Relaxed structures: Li6CSe

In Li6CSe at 12 GPa, every Li atom was replaced by K, Cu or Ag. Each began in the structure of Li6CSe, and the atoms and the lattice relaxed at 12 GPa within its symmetry.

Li6CSe (P-6m2), at 12 GPa, relaxed in PBEsol (VASP):
{"group": "P-6m2", "cell": {"a": 3.789, "c": 6.77}, "sites": [["C", "1f", "2/3", "1/3", 0.5], ["Li", "1a", 0, 0, 0], ["Li", "1b", 0, 0, 0.5], ["Li", "2h", "1/3", "2/3", 0.3556], ["Li", "2i", "2/3", "1/3", 0.2074], ["Se", "1c", "1/3", "2/3", 0]]}

K6CSe (P-6m2), at 12 GPa, relaxed in PBEsol (VASP):
{"group": "P-6m2", "cell": {"a": 4.889, "c": 8.69}, "sites": [["C", "1f", "2/3", "1/3", 0.5], ["K", "1a", 0, 0, 0], ["K", "1b", 0, 0, 0.5], ["K", "2h", "1/3", "2/3", 0.3437], ["K", "2i", "2/3", "1/3", 0.1899], ["Se", "1c", "1/3", "2/3", 0]]}

Cu6CSe (P-6m2), at 12 GPa, relaxed in PBEsol (VASP):
{"group": "P-6m2", "cell": {"a": 3.898, "c": 6.93}, "sites": [["C", "1f", "2/3", "1/3", 0.5], ["Cu", "1a", 0, 0, 0], ["Cu", "1b", 0, 0, 0.5], ["Cu", "2h", "1/3", "2/3", 0.3372], ["Cu", "2i", "2/3", "1/3", 0.2231], ["Se", "1c", "1/3", "2/3", 0]]}

Ag6CSe (P-6m2), at 12 GPa, relaxed in PBEsol (VASP):
{"group": "P-6m2", "cell": {"a": 4.32, "c": 7.606}, "sites": [["Ag", "1a", 0, 0, 0], ["Ag", "1b", 0, 0, 0.5], ["Ag", "2h", "1/3", "2/3", 0.333], ["Ag", "2i", "2/3", "1/3", 0.2105], ["C", "1f", "2/3", "1/3", 0.5], ["Se", "1c", "1/3", "2/3", 0]]}
